Relaxed structures: GaAs

In GaAs, every As atom was replaced by P or Sb. Each began in the structure of GaAs, and the atoms and the lattice relaxed within its symmetry.

GaAs (Pa-3), relaxed in r2SCAN (VASP):
{"group": "Pa-3", "cell": {"a": 6.961}, "sites": [["As", "8c", 0.1427, 0.6427, 0.8573], ["Ga", "8c", 0.157, 0.157, 0.157]]}

GaAs (Pa-3), relaxed in optPBE-vdW (VASP):
{"group": "Pa-3", "cell": {"a": 7.094}, "sites": [["As", "8c", 0.1412, 0.6412, 0.8588], ["Ga", "8c", 0.1583, 0.1583, 0.1583]]}

GaP (Pa-3), relaxed in r2SCAN (VASP):
{"group": "Pa-3", "cell": {"a": 6.685}, "sites": [["Ga", "8c", 0.1575, 0.1575, 0.1575], ["P", "8c", 0.1426, 0.6426, 0.8574]]}

GaSb (Pa-3), relaxed in r2SCAN (VASP):
{"group": "Pa-3", "cell": {"a": 7.513}, "sites": [["Ga", "8c", 0.1583, 0.1583, 0.1583], ["Sb", "8c", 0.1395, 0.6395, 0.8605]]}

GaSb (Pa-3), relaxed in optPBE-vdW (VASP):
{"group": "Pa-3", "cell": {"a": 7.65}, "sites": [["Ga", "8c", 0.1596, 0.1596, 0.1596], ["Sb", "8c", 0.1374, 0.6374, 0.8626]]}

GaP (Pa-3), held on the lattice of GaAs, relaxed in r2SCAN (VASP):
{"group": "Pa-3", "cell": {"a": 6.961}, "sites": [["Ga", "8c", 0.1605, 0.1605, 0.1605], ["P", "8c", 0.1447, 0.6447, 0.8553]]}
